Relaxed structures: TiNb3S4Se4

Hydrostatic pressure was applied to TiNb3S4Se4. The atoms and the lattice relaxed at each pressure.

TiNb3S4Se4 (P3m1), spin-polarized, relaxed in r2SCAN+D3(BJ)-ATM:
{"group": "P3m1", "cell": {"a": 3.409, "c": 25.306}, "sites": [["Nb", "1b", "1/3", "2/3", 0.3703], ["Nb", "1c", "2/3", "1/3", 0.1193], ["Nb", "1c", "2/3", "1/3", 0.6342], ["S", "1b", "1/3", "2/3", 0.06], ["S", "1b", "1/3", "2/3", 0.6935], ["S", "1c", "2/3", "1/3", 0.3109], ["S", "1c", "2/3", "1/3", 0.8142], ["Se", "1b", "1/3", "2/3", 0.1872], ["Se", "1b", "1/3", "2/3", 0.5664], ["Se", "1c", "2/3", "1/3", 0.4381], ["Se", "1c", "2/3", "1/3", 0.936], ["Ti", "1b", "1/3", "2/3", 0.87]]}

TiNb3S4Se4 (P3m1), at 1.5 GPa, spin-polarized, relaxed in r2SCAN+D3(BJ):
{"group": "P3m1", "cell": {"a": 3.385, "c": 24.507}, "sites": [["Nb", "1b", "1/3", "2/3", 0.3704], ["Nb", "1c", "2/3", "1/3", 0.119], ["Nb", "1c", "2/3", "1/3", 0.6344], ["S", "1b", "1/3", "2/3", 0.0577], ["S", "1b", "1/3", "2/3", 0.6957], ["S", "1c", "2/3", "1/3", 0.309], ["S", "1c", "2/3", "1/3", 0.8122], ["Se", "1b", "1/3", "2/3", 0.1891], ["Se", "1b", "1/3", "2/3", 0.5643], ["Se", "1c", "2/3", "1/3", 0.4405], ["Se", "1c", "2/3", "1/3", 0.9378], ["Ti", "1b", "1/3", "2/3", 0.8698]]}

TiNb3S4Se4 (P3m1), at 1.5 GPa, spin-polarized, relaxed in rVV10:
{"group": "P3m1", "cell": {"a": 3.428, "c": 24.573}, "sites": [["Nb", "1b", "1/3", "2/3", 0.3704], ["Nb", "1c", "2/3", "1/3", 0.1187], ["Nb", "1c", "2/3", "1/3", 0.6352], ["S", "1b", "1/3", "2/3", 0.0572], ["S", "1b", "1/3", "2/3", 0.6965], ["S", "1c", "2/3", "1/3", 0.3088], ["S", "1c", "2/3", "1/3", 0.8112], ["Se", "1b", "1/3", "2/3", 0.1898], ["Se", "1b", "1/3", "2/3", 0.5641], ["Se", "1c", "2/3", "1/3", 0.4415], ["Se", "1c", "2/3", "1/3", 0.938], ["Ti", "1b", "1/3", "2/3", 0.8686]]}

TiNb3S4Se4 (P3m1), at 1.5 GPa, spin-polarized, relaxed in r2SCAN+D3(BJ)-ATM:
{"group": "P3m1", "cell": {"a": 3.391, "c": 24.668}, "sites": [["Nb", "1b", "1/3", "2/3", 0.3704], ["Nb", "1c", "2/3", "1/3", 0.1191], ["Nb", "1c", "2/3", "1/3", 0.6343], ["S", "1b", "1/3", "2/3", 0.0582], ["S", "1b", "1/3", "2/3", 0.6951], ["S", "1c", "2/3", "1/3", 0.3094], ["S", "1c", "2/3", "1/3", 0.8126], ["Se", "1b", "1/3", "2/3", 0.1887], ["Se", "1b", "1/3", "2/3", 0.5647], ["Se", "1c", "2/3", "1/3", 0.44], ["Se", "1c", "2/3", "1/3", 0.9375], ["Ti", "1b", "1/3", "2/3", 0.8699]]}

TiNb3S4Se4 (P3m1), at 1.5 GPa, spin-polarized, relaxed in HSE06+D3(BJ):
{"group": "P3m1", "cell": {"a": 3.328, "c": 23.835}, "sites": [["Nb", "1b", "1/3", "2/3", 0.3707], ["Nb", "1c", "2/3", "1/3", 0.1195], ["Nb", "1c", "2/3", "1/3", 0.6336], ["S", "1b", "1/3", "2/3", 0.0562], ["S", "1b", "1/3", "2/3", 0.6968], ["S", "1c", "2/3", "1/3", 0.3074], ["S", "1c", "2/3", "1/3", 0.8108], ["Se", "1b", "1/3", "2/3", 0.1913], ["Se", "1b", "1/3", "2/3", 0.5617], ["Se", "1c", "2/3", "1/3", 0.4425], ["Se", "1c", "2/3", "1/3", 0.9395], ["Ti", "1b", "1/3", "2/3", 0.8701]]}

TiNb3S4Se4 (P3m1), at 3 GPa, spin-polarized, relaxed in r2SCAN+D3(BJ):
{"group": "P3m1", "cell": {"a": 3.369, "c": 24.108}, "sites": [["Nb", "1b", "1/3", "2/3", 0.3705], ["Nb", "1c", "2/3", "1/3", 0.1189], ["Nb", "1c", "2/3", "1/3", 0.6346], ["S", "1b", "1/3", "2/3", 0.0565], ["S", "1b", "1/3", "2/3", 0.6968], ["S", "1c", "2/3", "1/3", 0.308], ["S", "1c", "2/3", "1/3", 0.8113], ["Se", "1b", "1/3", "2/3", 0.1901], ["Se", "1b", "1/3", "2/3", 0.5633], ["Se", "1c", "2/3", "1/3", 0.4417], ["Se", "1c", "2/3", "1/3", 0.9387], ["Ti", "1b", "1/3", "2/3", 0.8697]]}

TiNb3S4Se4 (P3m1), at 3 GPa, spin-polarized, relaxed in rVV10:
{"group": "P3m1", "cell": {"a": 3.411, "c": 24.16}, "sites": [["Nb", "1b", "1/3", "2/3", 0.3707], ["Nb", "1c", "2/3", "1/3", 0.1187], ["Nb", "1c", "2/3", "1/3", 0.6353], ["S", "1b", "1/3", "2/3", 0.0559], ["S", "1b", "1/3", "2/3", 0.6977], ["S", "1c", "2/3", "1/3", 0.3079], ["S", "1c", "2/3", "1/3", 0.8101], ["Se", "1b", "1/3", "2/3", 0.1908], ["Se", "1b", "1/3", "2/3", 0.563], ["Se", "1c", "2/3", "1/3", 0.4428], ["Se", "1c", "2/3", "1/3", 0.9387], ["Ti", "1b", "1/3", "2/3", 0.8684]]}

TiNb3S4Se4 (P3m1), at 3 GPa, spin-polarized, relaxed in r2SCAN+D3(BJ)-ATM:
{"group": "P3m1", "cell": {"a": 3.374, "c": 24.241}, "sites": [["Nb", "1b", "1/3", "2/3", 0.3704], ["Nb", "1c", "2/3", "1/3", 0.1189], ["Nb", "1c", "2/3", "1/3", 0.6346], ["S", "1b", "1/3", "2/3", 0.0568], ["S", "1b", "1/3", "2/3", 0.6965], ["S", "1c", "2/3", "1/3", 0.3083], ["S", "1c", "2/3", "1/3", 0.8116], ["Se", "1b", "1/3", "2/3", 0.1897], ["Se", "1b", "1/3", "2/3", 0.5637], ["Se", "1c", "2/3", "1/3", 0.4413], ["Se", "1c", "2/3", "1/3", 0.9384], ["Ti", "1b", "1/3", "2/3", 0.8698]]}

TiNb3S4Se4 (P3m1), at 3 GPa, spin-polarized, relaxed in HSE06+D3(BJ):
{"group": "P3m1", "cell": {"a": 3.312, "c": 23.538}, "sites": [["Nb", "1b", "1/3", "2/3", 0.3706], ["Nb", "1c", "2/3", "1/3", 0.1193], ["Nb", "1c", "2/3", "1/3", 0.6338], ["S", "1b", "1/3", "2/3", 0.0552], ["S", "1b", "1/3", "2/3", 0.6978], ["S", "1c", "2/3", "1/3", 0.3066], ["S", "1c", "2/3", "1/3", 0.8101], ["Se", "1b", "1/3", "2/3", 0.192], ["Se", "1b", "1/3", "2/3", 0.561], ["Se", "1c", "2/3", "1/3", 0.4434], ["Se", "1c", "2/3", "1/3", 0.9402], ["Ti", "1b", "1/3", "2/3", 0.8701]]}

TiNb3S4Se4 (P3m1), at 4.5 GPa, spin-polarized, relaxed in r2SCAN+D3(BJ):
{"group": "P3m1", "cell": {"a": 3.354, "c": 23.748}, "sites": [["Nb", "1b", "1/3", "2/3", 0.3706], ["Nb", "1c", "2/3", "1/3", 0.1188], ["Nb", "1c", "2/3", "1/3", 0.6345], ["S", "1b", "1/3", "2/3", 0.0554], ["S", "1b", "1/3", "2/3", 0.6978], ["S", "1c", "2/3", "1/3", 0.3072], ["S", "1c", "2/3", "1/3", 0.8103], ["Se", "1b", "1/3", "2/3", 0.191], ["Se", "1b", "1/3", "2/3", 0.5624], ["Se", "1c", "2/3", "1/3", 0.4428], ["Se", "1c", "2/3", "1/3", 0.9395], ["Ti", "1b", "1/3", "2/3", 0.8696]]}

TiNb3S4Se4 (P3m1), at 4.5 GPa, spin-polarized, relaxed in rVV10:
{"group": "P3m1", "cell": {"a": 3.394, "c": 23.873}, "sites": [["Nb", "1b", "1/3", "2/3", 0.3708], ["Nb", "1c", "2/3", "1/3", 0.1186], ["Nb", "1c", "2/3", "1/3", 0.6354], ["S", "1b", "1/3", "2/3", 0.055], ["S", "1b", "1/3", "2/3", 0.6986], ["S", "1c", "2/3", "1/3", 0.3071], ["S", "1c", "2/3", "1/3", 0.8094], ["Se", "1b", "1/3", "2/3", 0.1916], ["Se", "1b", "1/3", "2/3", 0.5623], ["Se", "1c", "2/3", "1/3", 0.4437], ["Se", "1c", "2/3", "1/3", 0.9393], ["Ti", "1b", "1/3", "2/3", 0.8683]]}

TiNb3S4Se4 (P3m1), at 4.5 GPa, spin-polarized, relaxed in r2SCAN+D3(BJ)-ATM:
{"group": "P3m1", "cell": {"a": 3.359, "c": 23.881}, "sites": [["Nb", "1b", "1/3", "2/3", 0.3706], ["Nb", "1c", "2/3", "1/3", 0.1188], ["Nb", "1c", "2/3", "1/3", 0.6346], ["S", "1b", "1/3", "2/3", 0.0558], ["S", "1b", "1/3", "2/3", 0.6975], ["S", "1c", "2/3", "1/3", 0.3075], ["S", "1c", "2/3", "1/3", 0.8107], ["Se", "1b", "1/3", "2/3", 0.1907], ["Se", "1b", "1/3", "2/3", 0.5628], ["Se", "1c", "2/3", "1/3", 0.4424], ["Se", "1c", "2/3", "1/3", 0.9392], ["Ti", "1b", "1/3", "2/3", 0.8697]]}

TiNb3S4Se4 (P3m1), at 4.5 GPa, spin-polarized, relaxed in HSE06+D3(BJ):
{"group": "P3m1", "cell": {"a": 3.298, "c": 23.269}, "sites": [["Nb", "1b", "1/3", "2/3", 0.3706], ["Nb", "1c", "2/3", "1/3", 0.1192], ["Nb", "1c", "2/3", "1/3", 0.6339], ["S", "1b", "1/3", "2/3", 0.0543], ["S", "1b", "1/3", "2/3", 0.6986], ["S", "1c", "2/3", "1/3", 0.3058], ["S", "1c", "2/3", "1/3", 0.8094], ["Se", "1b", "1/3", "2/3", 0.1927], ["Se", "1b", "1/3", "2/3", 0.5604], ["Se", "1c", "2/3", "1/3", 0.4442], ["Se", "1c", "2/3", "1/3", 0.9408], ["Ti", "1b", "1/3", "2/3", 0.87]]}

TiNb3S4Se4 (P3m1), at 6 GPa, spin-polarized, relaxed in r2SCAN+D3(BJ):
{"group": "P3m1", "cell": {"a": 3.341, "c": 23.472}, "sites": [["Nb", "1b", "1/3", "2/3", 0.3708], ["Nb", "1c", "2/3", "1/3", 0.1188], ["Nb", "1c", "2/3", "1/3", 0.6347], ["S", "1b", "1/3", "2/3", 0.0546], ["S", "1b", "1/3", "2/3", 0.6986], ["S", "1c", "2/3", "1/3", 0.3065], ["S", "1c", "2/3", "1/3", 0.8096], ["Se", "1b", "1/3", "2/3", 0.1917], ["Se", "1b", "1/3", "2/3", 0.5617], ["Se", "1c", "2/3", "1/3", 0.4437], ["Se", "1c", "2/3", "1/3", 0.9399], ["Ti", "1b", "1/3", "2/3", 0.8695]]}

TiNb3S4Se4 (P3m1), at 6 GPa, spin-polarized, relaxed in rVV10:
{"group": "P3m1", "cell": {"a": 3.377, "c": 23.649}, "sites": [["Nb", "1b", "1/3", "2/3", 0.3708], ["Nb", "1c", "2/3", "1/3", 0.1185], ["Nb", "1c", "2/3", "1/3", 0.6355], ["S", "1b", "1/3", "2/3", 0.0542], ["S", "1b", "1/3", "2/3", 0.6994], ["S", "1c", "2/3", "1/3", 0.3064], ["S", "1c", "2/3", "1/3", 0.8088], ["Se", "1b", "1/3", "2/3", 0.1921], ["Se", "1b", "1/3", "2/3", 0.5617], ["Se", "1c", "2/3", "1/3", 0.4444], ["Se", "1c", "2/3", "1/3", 0.9398], ["Ti", "1b", "1/3", "2/3", 0.8683]]}

TiNb3S4Se4 (P3m1), at 6 GPa, spin-polarized, relaxed in r2SCAN+D3(BJ)-ATM:
{"group": "P3m1", "cell": {"a": 3.346, "c": 23.573}, "sites": [["Nb", "1b", "1/3", "2/3", 0.3707], ["Nb", "1c", "2/3", "1/3", 0.1188], ["Nb", "1c", "2/3", "1/3", 0.6346], ["S", "1b", "1/3", "2/3", 0.0549], ["S", "1b", "1/3", "2/3", 0.6983], ["S", "1c", "2/3", "1/3", 0.3068], ["S", "1c", "2/3", "1/3", 0.8098], ["Se", "1b", "1/3", "2/3", 0.1915], ["Se", "1b", "1/3", "2/3", 0.5619], ["Se", "1c", "2/3", "1/3", 0.4434], ["Se", "1c", "2/3", "1/3", 0.9398], ["Ti", "1b", "1/3", "2/3", 0.8696]]}

TiNb3S4Se4 (P3m1), at 6 GPa, spin-polarized, relaxed in HSE06+D3(BJ):
{"group": "P3m1", "cell": {"a": 3.285, "c": 23.014}, "sites": [["Nb", "1b", "1/3", "2/3", 0.3708], ["Nb", "1c", "2/3", "1/3", 0.1192], ["Nb", "1c", "2/3", "1/3", 0.6339], ["S", "1b", "1/3", "2/3", 0.0536], ["S", "1b", "1/3", "2/3", 0.6994], ["S", "1c", "2/3", "1/3", 0.3052], ["S", "1c", "2/3", "1/3", 0.8087], ["Se", "1b", "1/3", "2/3", 0.1934], ["Se", "1b", "1/3", "2/3", 0.5597], ["Se", "1c", "2/3", "1/3", 0.445], ["Se", "1c", "2/3", "1/3", 0.9414], ["Ti", "1b", "1/3", "2/3", 0.8699]]}
